Relaxed structures: Fe2AsCl

The amount of Te in a sheet of Fe2AsCl was varied, by putting it in place of one Cl atom in cells of 36 and 16 atoms. In each cell the atoms and the in-plane lattice relaxed.

Te substituting for Cl in a sheet of Fe2AsCl, 11.1% Te, spin-polarized, relaxed in PBEsol (VASP):
36
Lattice="10.2334 0 0 0 10.2334 0 0 0 16.3959" pbc="T T F"
Te 1.706 1.706 6.42
Cl 5.174 1.706 6.516
Cl 8.471 1.706 6.516
Cl 5.119 5.119 6.491
Cl 8.526 5.119 6.491
Cl 1.706 5.174 6.516
Cl 1.706 8.471 6.516
Cl 5.119 8.526 6.491
Cl 8.526 8.526 6.491
Fe 3.459 1.706 8.216
Fe 6.822 1.706 8.243
Fe 10.186 1.706 8.216
Fe 5.133 3.421 8.194
Fe 8.511 3.421 8.194
Fe 1.706 3.459 8.216
Fe 3.421 5.133 8.194
Fe 6.822 5.124 8.186
Fe 10.223 5.133 8.194
Fe 1.706 6.822 8.243
Fe 5.124 6.822 8.186
Fe 8.521 6.822 8.186
Fe 3.421 8.511 8.194
Fe 6.822 8.521 8.186
Fe 10.223 8.511 8.194
Fe 1.706 10.186 8.216
Fe 5.133 10.223 8.194
Fe 8.511 10.223 8.194
As 3.415 3.415 9.878
As 6.822 3.447 9.908
As 10.23 3.415 9.878
As 3.447 6.822 9.908
As 6.822 6.822 9.899
As 10.198 6.822 9.908
As 3.415 10.23 9.878
As 6.822 10.198 9.908
As 10.23 10.23 9.878

Te substituting for Cl in a sheet of Fe2AsCl, 25% Te, spin-polarized, relaxed in PBEsol (VASP):
16
Lattice="6.8631 0 0 0 6.8631 0 0 0 16.3959" pbc="T T F"
Te 1.716 1.716 6.449
Cl 5.147 1.716 6.526
Cl 1.716 5.147 6.526
Cl 5.147 5.147 6.502
Fe 3.48 1.716 8.225
Fe 6.815 1.716 8.225
Fe 5.147 3.445 8.194
Fe 1.716 3.48 8.225
Fe 3.445 5.147 8.194
Fe 6.85 5.147 8.194
Fe 1.716 6.815 8.225
Fe 5.147 6.85 8.194
As 3.437 3.437 9.874
As 6.858 3.437 9.874
As 3.437 6.858 9.874
As 6.858 6.858 9.874
